Relaxed structures: Ti2CoCu

One point defect at a time was put into Ti2CoCu: Ti vacancy (site 3 of 6); Co vacancy (site 1 of 3). The perfect cell has 48 atoms. Its lattice was held, and the atoms relaxed.

Ti2CoCu (P4mm), spin-polarized, relaxed in PBEsol:
{"group": "P4mm", "cell": {"a": 3.028, "c": 17.512}, "sites": [["Co", "1a", 0, 0, 0.6273], ["Co", "1a", 0, 0, 0.9527], ["Co", "1b", 0.5, 0.5, 0.7116], ["Cu", "1a", 0, 0, 0.2981], ["Cu", "1b", 0.5, 0.5, 0.0334], ["Cu", "1b", 0.5, 0.5, 0.3719], ["Ti", "1a", 0, 0, 0.1152], ["Ti", "1a", 0, 0, 0.4556], ["Ti", "1a", 0, 0, 0.7807], ["Ti", "1b", 0.5, 0.5, 0.2138], ["Ti", "1b", 0.5, 0.5, 0.5548], ["Ti", "1b", 0.5, 0.5, 0.885]]}

Ti2CoCu (P4mm), spin-polarized, relaxed in r2SCAN (doubtful):
{"group": "P4mm", "cell": {"a": 3.043, "c": 17.956}, "sites": [["Co", "1a", 0, 0, 0.7055], ["Co", "1b", 0.5, 0.5, 0.63], ["Co", "1b", 0.5, 0.5, 0.9578], ["Cu", "1a", 0, 0, 0.0342], ["Cu", "1a", 0, 0, 0.3698], ["Cu", "1b", 0.5, 0.5, 0.2979], ["Ti", "1a", 0, 0, 0.2152], ["Ti", "1a", 0, 0, 0.5505], ["Ti", "1a", 0, 0, 0.8855], ["Ti", "1b", 0.5, 0.5, 0.1178], ["Ti", "1b", 0.5, 0.5, 0.4523], ["Ti", "1b", 0.5, 0.5, 0.7834]]}

A neutral Ti vacancy (site 3 of 6) in Ti2CoCu (P4mm), 48-atom cell, spin-polarized, relaxed in PBEsol:
{"group": "I4mm", "cell": {"a": 6.056, "c": 35.025}, "sites": [["Co", "2a", 0, 0, 0.1388], ["Co", "2a", 0, 0, 0.6535], ["Co", "4b", 0, 0.5, 0.1456], ["Co", "8c", 0.2022, 0.2022, 0.1911], ["Co", "8c", 0.2498, 0.2498, 0.0264], ["Cu", "2a", 0, 0, 0.3129], ["Cu", "2a", 0, 0, 0.4843], ["Cu", "2a", 0, 0, 0.8087], ["Cu", "2a", 0, 0, 0.9839], ["Cu", "4b", 0, 0.5, 0.3102], ["Cu", "4b", 0, 0.5, 0.4842], ["Cu", "8c", 0.2466, 0.2466, 0.848], ["Ti", "2a", 0, 0, 0.0579], ["Ti", "2a", 0, 0, 0.3916], ["Ti", "2a", 0, 0, 0.5588], ["Ti", "2a", 0, 0, 0.7191], ["Ti", "2a", 0, 0, 0.892], ["Ti", "4b", 0, 0.5, 0.0589], ["Ti", "4b", 0, 0.5, 0.2184], ["Ti", "4b", 0, 0.5, 0.3914], ["Ti", "8c", 0.2438, 0.2438, 0.2678], ["Ti", "8c", 0.2466, 0.2466, 0.6144], ["Ti", "8c", 0.2497, 0.2497, 0.4419]]}

A neutral Ti vacancy (site 3 of 6) in Ti2CoCu (P4mm), 48-atom cell, spin-polarized, relaxed in r2SCAN (doubtful):
{"group": "I4mm", "cell": {"a": 6.087, "c": 35.912}, "sites": [["Co", "2a", 0, 0, 0.1507], ["Co", "2a", 0, 0, 0.65], ["Co", "4b", 0, 0.5, 0.1481], ["Co", "8c", 0.2452, 0.2452, 0.1861], ["Co", "8c", 0.2495, 0.2495, 0.5216], ["Cu", "2a", 0, 0, 0.3158], ["Cu", "2a", 0, 0, 0.4832], ["Cu", "2a", 0, 0, 0.8122], ["Cu", "2a", 0, 0, 0.9831], ["Cu", "4b", 0, 0.5, 0.3138], ["Cu", "4b", 0, 0.5, 0.4831], ["Cu", "8c", 0.2472, 0.2472, 0.8499], ["Ti", "2a", 0, 0, 0.0576], ["Ti", "2a", 0, 0, 0.392], ["Ti", "2a", 0, 0, 0.558], ["Ti", "2a", 0, 0, 0.7265], ["Ti", "2a", 0, 0, 0.892], ["Ti", "4b", 0, 0.5, 0.0579], ["Ti", "4b", 0, 0.5, 0.2231], ["Ti", "4b", 0, 0.5, 0.3918], ["Ti", "8c", 0.2434, 0.2434, 0.2724], ["Ti", "8c", 0.2489, 0.2489, 0.1094], ["Ti", "8c", 0.2499, 0.2499, 0.4408]]}

A neutral Co vacancy (site 1 of 3) in Ti2CoCu (P4mm), 48-atom cell, spin-polarized, relaxed in PBEsol:
{"group": "I4mm", "cell": {"a": 6.056, "c": 35.025}, "sites": [["Co", "2a", 0, 0, 0.6364], ["Co", "4b", 0, 0.5, 0.1456], ["Co", "8c", 0.2147, 0.2147, 0.6866], ["Co", "8c", 0.2486, 0.2486, 0.5262], ["Cu", "2a", 0, 0, 0.3169], ["Cu", "2a", 0, 0, 0.4845], ["Cu", "2a", 0, 0, 0.8105], ["Cu", "2a", 0, 0, 0.984], ["Cu", "4b", 0, 0.5, 0.3125], ["Cu", "4b", 0, 0.5, 0.4849], ["Cu", "8c", 0.2453, 0.2453, 0.8501], ["Ti", "2a", 0, 0, 0.0569], ["Ti", "2a", 0, 0, 0.1992], ["Ti", "2a", 0, 0, 0.3934], ["Ti", "2a", 0, 0, 0.5585], ["Ti", "2a", 0, 0, 0.7287], ["Ti", "2a", 0, 0, 0.8935], ["Ti", "4b", 0, 0.5, 0.0595], ["Ti", "4b", 0, 0.5, 0.2203], ["Ti", "4b", 0, 0.5, 0.3929], ["Ti", "8c", 0.2362, 0.2362, 0.2703], ["Ti", "8c", 0.2421, 0.2421, 0.1142], ["Ti", "8c", 0.2496, 0.2496, 0.443]]}
